Orthorhombic La2ScSi2 from first principles

La2ScSi2 was modelled from La2ScGe2 (Immm) by replacing Ge by Si.

How was it computed?
Structure relaxed by r2SCAN in a DFT program. Relaxed separately: the hybrid HSE06.

Computing times, on virtual CPUs of a shared AMD EPYC server
Method | k-points | One run
r2SCAN | 11×11×11 | 75 s on 1 CPU
r2SCAN+SOC | 11×11×11 | 2 min on 2 CPUs
HSE06 | 9×9×9 | 43 s on 8 CPUs
One run is the wall time to compute the 5-atom cell from scratch, at fixed geometry with those k-points, plus any analysis of its bands, orbitals and charges, which differs between methods.

The plasma energy is the unscreened one, from the bands' slopes on the Fermi surface, which was sampled on a fine grid of its own, and not on the k-mesh. It is not the plasmon's energy, which is shifted by transitions between bands. Among metals that have been measured, Drude fits to optical data mostly come within 10% of such values for simple and noble metals. They are up to about 40% lower for transition metals and their compounds, and lower still for strongly correlated ones. The mean over directions is a root mean square. The resistivity is only the part that phonons cause in a perfect, ordered crystal, by the Boltzmann equation with harmonic phonons and no thermal expansion. In tests, half of 74 compounds measured 1.1 to 2 times r2SCAN's value, or 1.2 to 2.1 times PBEsol's, in part from their defects. A quarter measured more, carbides often several times as much, and a few about a third less than was computed. The mean over directions is the inverse of the mean conductivity, and is near a polycrystal's value. HSE06 tends to make a metal's bands too wide and its moments too large, so a GGA is often nearer to measurement.

Where are the atoms?
The crystal is orthorhombic (Immm). Its primitive cell in POSCAR format:
La2ScSi2
1.0
-2.1647 3.0311 4.9097
2.1647 -3.0311 4.9097
2.1647 3.0311 -4.9097
Sc Si La
1 2 2
Direct
0 0.5 0.5
0.2946 0 0.2946
0.7054 0 0.7054
0.2958 0.2958 0
0.7042 0.7042 0

What is known of its stability?
At 0 K, r2SCAN finds no imaginary vibration in a supercell of 320 atoms.

What does the calculation predict?
Method | Formation energy (eV/atom) | Volume per atom (Å³) | Resistivity from phonons at 300 K (mean over directions), in μΩ cm | Drude plasma energy (mean over directions), in eV
r2SCAN | −0.720 | 25.77 | 63.5 | 2.72
HSE06 | −0.752 | 25.60 | n/a | n/a

It has no band gap in r2SCAN, and the states at the Fermi level are mainly La d and Sc d. It has none in HSE06 either.